Relaxed structures: Zn3Ge

Films of Zn3Ge with (100) faces were cut to different thicknesses. Each has the bulk's composition, and bare surfaces. The in-plane lattice was held at the bulk's, and all atoms relaxed.

Zn3Ge (I4/mmm), relaxed in PBE (GPAW):
{"group": "I4/mmm", "cell": {"a": 4.011, "c": 8.067}, "sites": [["Ge", "2a", 0, 0, 0], ["Zn", "2b", 0, 0, 0.5], ["Zn", "4d", 0, 0.5, 0.25]]}

The (100) surface of Zn3Ge (I4/mmm), 4.0 Å film, relaxed in PBE (GPAW):
8
Lattice="8.0663 0 0 0 4.0107 0 0 0 15.0127" pbc="T T F"
Ge 4.033 2.005 6.448
Zn 1.976 0 6.564
Zn 6.09 0 6.564
Zn 0 2.005 6.611
Zn 4.033 0 8.402
Zn 2.057 2.005 8.449
Zn 6.009 2.005 8.449
Ge 0 0 8.565

The (100) surface of Zn3Ge (I4/mmm), 6.0 Å film, relaxed in PBE (GPAW):
12
Lattice="8.0663 0 0 0 4.0107 0 0 0 17.0254" pbc="T T F"
Ge 4.033 2.005 6.24
Zn 2.102 0 6.543
Zn 5.964 0 6.543
Zn 0 2.005 6.626
Ge 0 0 8.513
Zn 4.033 0 8.513
Zn 2.233 2.005 8.513
Zn 5.833 2.005 8.513
Zn 0 2.005 10.399
Zn 2.102 0 10.482
Zn 5.964 0 10.482
Ge 4.033 2.005 10.786

The (100) surface of Zn3Ge (I4/mmm), 8.1 Å film, relaxed in PBE (GPAW):
16
Lattice="8.0663 0 0 0 4.0107 0 0 0 19.0381" pbc="T T F"
Zn 0 2.005 5.148
Ge 0 0 6.659
Ge 4.033 2.005 6.76
Zn 2.458 0 7.278
Zn 5.608 0 7.278
Zn 0 2.005 8.496
Zn 2.716 2.005 9.096
Zn 5.351 2.005 9.096
Zn 1.318 0 9.943
Zn 6.749 0 9.943
Zn 4.033 0 10.542
Zn 1.575 2.005 11.76
Zn 6.491 2.005 11.76
Ge 0 0 12.278
Ge 4.033 2.005 12.379
Zn 4.033 0 13.89
